Relaxed structures: InGaSeTe

In a sheet of InGaSeTe, a fraction x of the Se atoms was replaced by S. Every composition used one cell of 16 atoms with 4 of these sites, and the atoms and the in-plane lattice relaxed.

A sheet of InGaSeTe, relaxed in PBE (GPAW):
16
Lattice="8.2016 0 0 -4.1008 7.1028 0 0 0 18.1827" pbc="T T F"
Se 0 0 6.498
Se 4.101 0 6.498
Se -2.05 3.551 6.498
Se 2.05 3.551 6.498
In 2.05 1.184 7.756
In 6.151 1.184 7.756
In 0 4.735 7.756
In 4.101 4.735 7.756
Ga 2.05 1.184 10.401
Ga 6.151 1.184 10.401
Ga 0 4.735 10.401
Ga 4.101 4.735 10.401
Te 0 0 11.695
Te 4.101 0 11.695
Te -2.05 3.551 11.695
Te 2.05 3.551 11.695

A sheet of In4Ga4Se3STe4, relaxed in PBE (GPAW):
16
Lattice="8.1635 0 0 -4.0818 7.0698 0 0 0 18.1735" pbc="T T F"
Se 4.082 0 6.472
Se -2.041 3.535 6.472
Se 2.041 3.535 6.472
S 0 0 6.654
In 2.021 1.167 7.736
In 6.142 1.167 7.736
In 0 4.713 7.738
In 4.082 4.736 7.736
Ga 2.038 1.176 10.383
Ga 6.126 1.176 10.383
Ga 0 4.713 10.382
Ga 4.082 4.717 10.383
Te 0 0 11.691
Te 4.082 0.001 11.683
Te 2.042 3.534 11.683
Te 6.122 3.534 11.683

A sheet of In2Ga2SeSTe2, relaxed in PBE (GPAW):
16
Lattice="8.1254 -0.001 0 -4.0636 7.0383 0 0 0 18.1442" pbc="T T F"
Se 4.062 -0.001 6.436
Se 2.031 3.518 6.436
S 8.125 -0.001 6.622
S 6.093 3.518 6.622
In 2.012 1.162 7.71
In 6.111 1.182 7.711
In -0.019 4.681 7.71
In 4.079 4.701 7.711
Ga 2.029 1.172 10.356
Ga 6.098 1.174 10.358
Ga -0.002 4.691 10.356
Ga 4.066 4.693 10.358
Te 0 0 11.671
Te 4.064 0 11.663
Te -2.031 3.519 11.671
Te 2.032 3.519 11.663

A sheet of In4Ga4SeS3Te4, relaxed in PBE (GPAW):
16
Lattice="8.0895 0 0 -4.0447 7.0057 0 0 0 18.1149" pbc="T T F"
Se 2.022 3.503 6.398
S 0 0 6.588
S 4.045 0 6.588
S -2.022 3.502 6.588
In 2.022 1.149 7.683
In 6.067 1.168 7.686
In -0.016 4.68 7.683
In 4.061 4.68 7.683
Ga 2.022 1.165 10.33
Ga 6.067 1.168 10.334
Ga -0.002 4.672 10.33
Ga 4.047 4.672 10.33
Te 2.022 3.503 11.644
Te 0 0 11.651
Te 4.045 0 11.651
Te -2.022 3.503 11.651

A sheet of InGaSTe, relaxed in PBE (GPAW):
16
Lattice="8.0539 0 0 -4.027 6.9749 0 0 0 18.0856" pbc="T T F"
S 0 0 6.552
S 4.027 0 6.552
S -2.013 3.487 6.552
S 2.013 3.487 6.552
In 2.013 1.162 7.658
In 6.04 1.162 7.658
In 0 4.65 7.658
In 4.027 4.65 7.658
Ga 2.013 1.162 10.305
Ga 6.04 1.162 10.305
Ga 0 4.65 10.305
Ga 4.027 4.65 10.305
Te 0 0 11.631
Te 4.027 0 11.631
Te -2.013 3.487 11.631
Te 2.013 3.487 11.631
